Relaxed structures: WFePt2

Films of WFePt2 with (110) faces were cut to different thicknesses. Each has the bulk's composition, and bare surfaces. The in-plane lattice was held at the bulk's, and all atoms relaxed.

WFePt2 (P4/mmm), spin-polarized, relaxed in r2SCAN:
{"group": "P4/mmm", "cell": {"a": 2.732, "c": 7.827}, "sites": [["Fe", "1b", 0, 0, 0.5], ["Pt", "2h", 0.5, 0.5, 0.2548], ["W", "1a", 0, 0, 0]]}

The (110) surface of WFePt2 (P4/mmm), 3.8 Å film, spin-polarized, relaxed in r2SCAN:
8
Lattice="7.8267 0 0 0 3.8636 0 0 0 14.9204" pbc="T T F"
Pt 1.962 0 6.509
Pt 5.865 0 6.509
W 0 1.932 6.636
Fe 3.913 1.932 6.644
W 0 0 8.285
Fe 3.913 0 8.277
Pt 1.962 1.932 8.411
Pt 5.865 1.932 8.411

The (110) surface of WFePt2 (P4/mmm), 3.8 Å film, spin-polarized, relaxed in PBEsol:
8
Lattice="7.7378 0 0 0 3.8409 0 0 0 14.9204" pbc="T T F"
Pt 1.942 0 6.523
Pt 5.796 0 6.523
W 0 1.92 6.626
Fe 3.869 1.92 6.696
Fe 3.869 0 8.225
W 0 0 8.294
Pt 1.942 1.92 8.398
Pt 5.796 1.92 8.398

The (110) surface of WFePt2 (P4/mmm), 5.8 Å film, spin-polarized, relaxed in r2SCAN:
12
Lattice="7.8267 0 0 0 3.8636 0 0 0 16.8408" pbc="T T F"
Pt 1.937 0 6.506
Pt 5.889 0 6.506
W 0 1.932 6.568
Fe 3.913 1.932 6.587
W 0 0 8.42
Fe 3.913 0 8.42
Pt 1.963 1.932 8.42
Pt 5.864 1.932 8.42
Pt 1.937 0 10.335
Pt 5.889 0 10.335
W 0 1.932 10.273
Fe 3.913 1.932 10.254

The (110) surface of WFePt2 (P4/mmm), 5.8 Å film, spin-polarized, relaxed in PBEsol:
12
Lattice="7.7378 0 0 0 3.8409 0 0 0 16.8408" pbc="T T F"
Pt 1.923 0 6.524
Pt 5.814 0 6.524
W 0 1.92 6.554
Fe 3.869 1.92 6.646
W 0 0 8.42
Fe 3.869 0 8.42
Pt 1.948 1.92 8.42
Pt 5.79 1.92 8.42
Fe 3.869 1.92 10.195
Pt 1.923 0 10.317
Pt 5.814 0 10.317
W 0 1.92 10.287

The (110) surface of WFePt2 (P4/mmm), 7.7 Å film, spin-polarized, relaxed in r2SCAN:
16
Lattice="7.8267 0 0 0 3.8636 0 0 0 18.7613" pbc="T T F"
Pt 1.98 0 6.512
Pt 5.847 0 6.512
W 0 1.932 6.545
Fe 3.913 1.932 6.588
W 0 0 8.284
Fe 3.913 0 8.37
Pt 1.983 1.932 8.426
Pt 5.844 1.932 8.426
Pt 1.983 0 10.335
Pt 5.844 0 10.335
Fe 3.913 1.932 10.391
W 0 1.932 10.477
W 0 0 12.216
Fe 3.913 0 12.173
Pt 1.98 1.932 12.249
Pt 5.847 1.932 12.249

The (110) surface of WFePt2 (P4/mmm), 7.7 Å film, spin-polarized, relaxed in PBEsol:
16
Lattice="7.7378 0 0 0 3.8409 0 0 0 18.7613" pbc="T T F"
Pt 1.974 0 6.538
Pt 5.764 0 6.538
W 0 1.92 6.553
Fe 3.869 1.92 6.636
W 0 0 8.301
Fe 3.869 0 8.374
Pt 1.971 1.92 8.433
Pt 5.767 1.92 8.433
Pt 1.971 0 10.328
Pt 5.767 0 10.328
Fe 3.869 1.92 10.387
W 0 1.92 10.46
Fe 3.869 0 12.125
W 0 0 12.208
Pt 1.974 1.92 12.223
Pt 5.764 1.92 12.223
